Li2La2In11Ga (Fmm2)

This crystal was derived from LiLaIn6 (P4/mmm; itself made from LaIn3 by substitution) by replacing 8.33% of the In by Ga in an ordered pattern.

Method
PBEsol: plane-wave DFT, gave the structure
PET-OMat-S: machine-learned potential, relaxed for itself
r2SCAN: meta-GGA DFT, relaxed for itself

Computing times, on virtual CPUs of a shared Intel Xeon (Granite Rapids) server
Method | k-points | One run
PBEsol | 5×5×5 | 5.9 min on 1 CPU
r2SCAN | 5×5×5 | 3.7 min on 2 CPUs
PET-OMat-S | n/a | under 1 s on 1 CPU
One run is the wall time to compute the 16-atom cell from scratch, at fixed geometry with those k-points, plus any analysis of its bands, orbitals and charges, which differs between methods.

The density of states is a broadened average over interpolated bands, and can be 20% or more from the value at the Fermi level itself.

Properties
Property | Method and value
Formation energy (eV/atom) | PBEsol gives −0.317, PET-OMat-S gives −0.316, r2SCAN gives −0.356
Volume per atom (Å³) | PBEsol gives 23.75, PET-OMat-S gives 25.22, r2SCAN gives 24.53
Bulk modulus (GPa) | PET-OMat-S gives 44
Density of states within 0.4 eV of E_F (states/eV per atom) | PBEsol gives 0.46, r2SCAN gives 0.43

It has no band gap in PBEsol.

Stability
At 0 K, PET-OMat-S finds no imaginary vibration in a supercell of 64 atoms. Its PBEsol energy of mixing from LiLaIn6 and LiLaGa6 in the P4/mmm structure is +8 meV/atom.

Structure
data_Li2La2In11Ga
_symmetry_space_group_name_H-M 'Fmm2'
_symmetry_Int_Tables_number 42
_cell_length_a 9.209
_cell_length_b 9.287
_cell_length_c 17.771
_cell_angle_alpha 90
_cell_angle_beta 90
_cell_angle_gamma 90
loop_
_atom_site_label
_atom_site_fract_x
_atom_site_fract_y
_atom_site_fract_z
Li1 0.2428 0 0.2469
Ga1 0 0 0.1315
In1 0 0 0.6374
In2 0 0.2391 0.2481
In3 0.25 0.25 0.1355
In4 0 0 0.8619
In5 0 0 0.3679
In6 0 0.2514 0.0024
In7 0.25 0.25 0.3657
La1 0.2464 0 0.002